Relaxed structures: MgZnO2

Biaxial strain was applied to MgZnO2 in the (0001) plane. Positive strain is tensile. The atoms and the rest of the lattice relaxed, so that the only stress is the imposed one.

MgZnO2 (P-6m2), -2% biaxial strain in the (0001) plane, relaxed in PBEsol (VASP):
{"group": "P-6m2", "cell": {"a": 3.406, "c": 4.363}, "sites": [["Mg", "1a", 0, 0, 0], ["O", "1b", 0, 0, 0.5], ["O", "1c", "1/3", "2/3", 0], ["Zn", "1d", "1/3", "2/3", 0.5]]}

MgZnO2 (P-6m2), -2% biaxial strain in the (0001) plane, relaxed in LDA (GPAW):
{"group": "P-6m2", "cell": {"a": 3.355, "c": 4.305}, "sites": [["Mg", "1a", 0, 0, 0], ["O", "1b", 0, 0, 0.5], ["O", "1c", "1/3", "2/3", 0], ["Zn", "1d", "1/3", "2/3", 0.5]]}

MgZnO2 (P-6m2), -1% biaxial strain in the (0001) plane, relaxed in PBEsol (VASP):
{"group": "P-6m2", "cell": {"a": 3.44, "c": 4.321}, "sites": [["Mg", "1a", 0, 0, 0], ["O", "1b", 0, 0, 0.5], ["O", "1c", "1/3", "2/3", 0], ["Zn", "1d", "1/3", "2/3", 0.5]]}

MgZnO2 (P-6m2), -1% biaxial strain in the (0001) plane, relaxed in LDA (GPAW):
{"group": "P-6m2", "cell": {"a": 3.39, "c": 4.264}, "sites": [["Mg", "1a", 0, 0, 0], ["O", "1b", 0, 0, 0.5], ["O", "1c", "1/3", "2/3", 0], ["Zn", "1d", "1/3", "2/3", 0.5]]}

MgZnO2 (P-6m2), +1% biaxial strain in the (0001) plane, relaxed in PBEsol (VASP):
{"group": "P-6m2", "cell": {"a": 3.51, "c": 4.244}, "sites": [["Mg", "1a", 0, 0, 0], ["O", "1b", 0, 0, 0.5], ["O", "1c", "1/3", "2/3", 0], ["Zn", "1d", "1/3", "2/3", 0.5]]}

MgZnO2 (P-6m2), +1% biaxial strain in the (0001) plane, relaxed in LDA (GPAW):
{"group": "P-6m2", "cell": {"a": 3.458, "c": 4.188}, "sites": [["Mg", "1a", 0, 0, 0], ["O", "1b", 0, 0, 0.5], ["O", "1c", "1/3", "2/3", 0], ["Zn", "1d", "1/3", "2/3", 0.5]]}

MgZnO2 (P-6m2), +2% biaxial strain in the (0001) plane, relaxed in PBEsol (VASP):
{"group": "P-6m2", "cell": {"a": 3.545, "c": 4.209}, "sites": [["Mg", "1a", 0, 0, 0], ["O", "1b", 0, 0, 0.5], ["O", "1c", "1/3", "2/3", 0], ["Zn", "1d", "1/3", "2/3", 0.5]]}

MgZnO2 (P-6m2), +2% biaxial strain in the (0001) plane, relaxed in LDA (GPAW):
{"group": "P-6m2", "cell": {"a": 3.492, "c": 4.154}, "sites": [["Mg", "1a", 0, 0, 0], ["O", "1b", 0, 0, 0.5], ["O", "1c", "1/3", "2/3", 0], ["Zn", "1d", "1/3", "2/3", 0.5]]}

MgZnO2 (P-6m2), +2% biaxial strain in the (0001) plane, other dimensions held, relaxed in PBEsol (VASP):
{"group": "P-6m2", "cell": {"a": 3.545, "c": 4.281}, "sites": [["Mg", "1a", 0, 0, 0], ["O", "1b", 0, 0, 0.5], ["O", "1c", "1/3", "2/3", 0], ["Zn", "1d", "1/3", "2/3", 0.5]]}

MgZnO2 (P-6m2), +2% biaxial strain in the (0001) plane, other dimensions held, relaxed in LDA (GPAW):
{"group": "P-6m2", "cell": {"a": 3.492, "c": 4.226}, "sites": [["Mg", "1a", 0, 0, 0], ["O", "1b", 0, 0, 0.5], ["O", "1c", "1/3", "2/3", 0], ["Zn", "1d", "1/3", "2/3", 0.5]]}
